Crystal record: Ba2Ir2Al7Cd (P2/m)

This crystal was derived from BaIrIn4 (Pmma) by replacing 87.5% of the In by Al in an ordered pattern, then replacing In by Cd.

Method
Our DFT code relaxed the cell in r2SCAN, with our DFT code's soft PAW datasets, plane waves to 500 eV, Gaussian smearing of 0.1 eV. A copy was also relaxed with the hybrid HSE06 (our DFT code), PBEsol (our DFT code) and the machine-learned potential MACE-MPA-0.

Computing times, on virtual CPUs of a shared Intel Xeon server
Method | k-points | One run
r2SCAN (our DFT code) | 4×7×4 | 3.3 min on 1 CPU
r2SCAN (VASP) | 4×7×4 | not given
PBEsol (our DFT code) | 4×7×4 | 2.1 min on 1 CPU
HSE06 (our DFT code) | 4×7×4 | 2.2 min on 4 CPUs
MACE-MPA-0 | n/a | under 1 s on 1 CPU
One run is the wall time to compute the 12-atom cell from scratch, at fixed geometry with those k-points, plus any analysis of its bands, orbitals and charges, which differs between methods.

HSE06 tends to make a metal's bands too wide and its moments too large, so a GGA is often nearer to measurement. The density of states is a broadened average over interpolated bands, and can be 20% or more from the value at the Fermi level itself.

Structure
The crystal is monoclinic (P2/m). Its primitive cell in POSCAR format:
Ba2Ir2Al7Cd
1.0
8.2179 0 0.3056
0 4.1387 0
0.2781 0 7.9092
Al Cd Ba Ir
7 1 2 2
Direct
0 0 0
0.2313 0.5 0.0371
0.7687 0.5 0.9629
0.0671 0.5 0.747
0.9329 0.5 0.253
0.4063 0.5 0.7233
0.5937 0.5 0.2767
0.5 0 0
0.2462 0 0.3907
0.7538 0 0.6093
0.2427 0 0.8184
0.7573 0 0.1816

Properties
Formation energy (eV/atom): r2SCAN gives −0.497, HSE06 gives −0.526, PBEsol gives −0.437, MACE-MPA-0 gives −0.422
Volume per atom (Å³): r2SCAN gives 22.39, HSE06 gives 22.10, PBEsol gives 21.44, MACE-MPA-0 gives 22.45
Bulk modulus (GPa): PBEsol gives 56, MACE-MPA-0 gives 59
Density of states within 0.4 eV of E_F (states/eV per atom): r2SCAN gives 0.40, HSE06 gives 0.35, PBEsol gives 0.44
Shear modulus (GPa): PBEsol gives 32, MACE-MPA-0 gives 22
Debye temperature from elasticity (K): PBEsol gives 272, MACE-MPA-0 gives 229

It has no band gap in r2SCAN. It has none in HSE06 either.

Stability
At 0 K, PBEsol finds no imaginary vibration at the zone centre.